Tetragonal ZnCd2HgS4 from first principles

ZnCd2HgS4 was modelled from MgCd2HgS4 (I-42m) by replacing Mg by Zn.

How was it computed?
The geometry is from HSE06 (VASP, 450 eV cutoff) under symmetry constraints. Values from r2SCAN (VASP) and the machine-learned potential PET-OMat-S follow a separate relaxation.

Computing times, on virtual CPUs of a shared Intel Xeon server
Method | k-points | One run
HSE06 (VASP) | 2×2×2 | 6.6 min on 1 CPU
r2SCAN (VASP) | 6×6×6 | 3.5 min on 4 CPUs
MN15 (VASP) | 3×3×3 | 6.8 min on 8 CPUs
PET-OMat-S | n/a | under 1 s on 1 CPU
One run is the wall time to compute the 8-atom cell from scratch, at fixed geometry with those k-points, plus any analysis of its bands, orbitals and charges, which differs between methods. Semilocal runs correct the energies, forces and stresses of HSE06 (VASP) and MN15 (VASP) for a coarse k-mesh, and a single run's time leaves them out.

Spin-orbit coupling is left out of the properties listed below, though the crystal holds Hg. The formation energy's elemental references include the S8 molecule. Optical values are for the mean permittivity over polarisations, from direct transitions, broadened by 0.1 eV or more, and lack excitons, local fields and phonons. They have a k-mesh of their own (10×10×10), which can leave them a few per cent off. For HSE06 they come from its own bands, often on a coarser mesh. The onset of absorption is not the band gap. In tests on known crystals, it was typically 23% too low in PBEsol and 8% too low in r2SCAN, but 9% too high with the hybrid HSE06. In tests on transparent crystals, the index at 589 nm was typically 11% too high in PBEsol and 6% too high in r2SCAN, and 3 or 4% off with the hybrid HSE06. The HSE06 k-mesh is coarse, which can put its gap about 0.1 eV off.

Where are the atoms?
The crystal is tetragonal (I-42m). Its primitive cell in fractional coordinates:
a, b, c = 7.072, 7.072, 7.072 Å; α, β, γ = 131.75°, 131.75°, 70.62°
Zn 0 0 0
S 0.885 0.3537 0
S 0.6463 0.6463 0.5313
S 0.3537 0.885 0
S 0.115 0.115 0.4687
Cd 0.25 0.75 0.5
Cd 0.75 0.25 0.5
Hg 0.5 0.5 0

What does the calculation predict?
Band gap (eV): HSE06 gives 1.86, r2SCAN gives 1.20
Formation energy (eV/atom): HSE06 gives −0.658, r2SCAN gives −0.686, PET-OMat-S gives −0.552
Volume per atom (Å³): HSE06 gives 24.11, r2SCAN gives 23.97, PET-OMat-S gives 24.70
Onset of strong absorption (10 per μm), in eV: HSE06 gives 3.54, r2SCAN gives 2.76
Reflectance at 589 nm (%): HSE06 gives 19.5, r2SCAN gives 21.0
Refractive index at 589 nm: HSE06 gives 2.54, r2SCAN gives 2.66

In HSE06 the gap is direct; the valence edge is mainly S p; the conduction edge is mainly S s, Hg s and Cd s. MN15 typically makes a semiconductor's gap 1.1 eV too wide. The hybrid MN15 in the program VASP disagrees on the band gap, giving 3.10 eV.

What is known of its stability?
At 0 K, PET-OMat-S finds no imaginary vibration in a supercell of 64 atoms.